Relaxed structures: HfC

A uniaxial stress strained HfC along [001]. Positive strain is tensile. The atoms and the rest of the lattice relaxed, so that the only stress is the imposed one.

HfC (Fm-3m), +0.5% uniaxial strain along [001], relaxed in PBEsol (GPAW):
{"group": "I4/mmm", "cell": {"a": 3.262, "c": 4.64}, "sites": [["C", "2b", 0, 0, 0.5], ["Hf", "2a", 0, 0, 0]]}

HfC (Fm-3m), +1% uniaxial strain along [001], relaxed in PBEsol (GPAW):
{"group": "I4/mmm", "cell": {"a": 3.259, "c": 4.663}, "sites": [["C", "2b", 0, 0, 0.5], ["Hf", "2a", 0, 0, 0]]}

HfC (Fm-3m), +1.5% uniaxial strain along [001], relaxed in PBEsol (GPAW):
{"group": "I4/mmm", "cell": {"a": 3.257, "c": 4.686}, "sites": [["C", "2b", 0, 0, 0.5], ["Hf", "2a", 0, 0, 0]]}

HfC (Fm-3m), +1.5% uniaxial strain along [001], other dimensions held, relaxed in PBEsol (GPAW):
{"group": "I4/mmm", "cell": {"a": 3.264, "c": 4.686}, "sites": [["C", "2b", 0, 0, 0.5], ["Hf", "2a", 0, 0, 0]]}
